Tetragonal Nb4Pd3PtSi8 from first principles

Nb4Pd3PtSi8 was derived from NbNiSi2 (P4/nmm) by replacing 25% of the Ni by Pt in an ordered pattern, then replacing Ni by Pd.

r2SCAN: meta-GGA DFT (VASP), gave the structure
PBEsol: plane-wave DFT (GPAW), relaxed for itself
PET-OMat-S: machine-learned potential, relaxed for itself
N12: plane-wave DFT (VASP), at the r2SCAN geometry

Computing times, on virtual CPUs of a shared AMD EPYC server
Method | k-points | One run
r2SCAN (VASP) | 6×6×6 | not given
r2SCAN (GPAW) | 6×6×6 | 34 min on 8 CPUs
PBEsol (GPAW) | 6×6×6 | 9.3 min on 8 CPUs
N12 (VASP) | 6×6×6 | not given
PET-OMat-S | n/a | under 1 s on 1 CPU
One run is the wall time to compute the 16-atom cell from scratch, at fixed geometry with those k-points, plus any analysis of its bands, orbitals and charges, which differs between methods.

N12 is a nonseparable gradient functional of the Minnesota family, fitted to molecules and solids. The density of states is a broadened average over interpolated bands, and can be 20% or more from the value at the Fermi level itself.

The crystal is tetragonal (I-42m). Its primitive cell in extended XYZ format, in Å:
16
Lattice="-3.6778 3.6778 0 -3.6778 -3.6778 0 3.6778 0 8.9535" pbc="T T T"
Si 0 0 4.473
Si -3.678 0 4.481
Si -1.839 -1.839 4.477
Si -1.839 1.839 4.477
Si 1.84 0 7.276
Si -1.84 0 7.276
Si -3.678 -1.84 1.678
Si -3.678 1.84 1.678
Pt 0 0 0
Pd -3.678 0 0
Pd -1.839 -1.839 0
Pd -1.839 1.839 0
Nb -5.519 0 2.526
Nb -1.837 0 2.526
Nb 0 1.841 6.428
Nb 0 -1.841 6.428

Method | Formation energy (eV/atom) | Volume per atom (Å³) | Bulk modulus (GPa) | Density of states within 0.4 eV of E_F (states/eV per atom)
r2SCAN | −0.505 | 15.14 | n/a | 0.49
PBEsol | −0.581 | 14.89 | n/a | 0.51
PET-OMat-S | −0.498 | 15.42 | 156 | n/a
N12 | n/a | n/a | n/a | 0.53

It has no band gap in r2SCAN, and the states at the Fermi level are mainly Nb d and Pd d.

At 0 K, PET-OMat-S finds no imaginary vibration in a supercell of 64 atoms.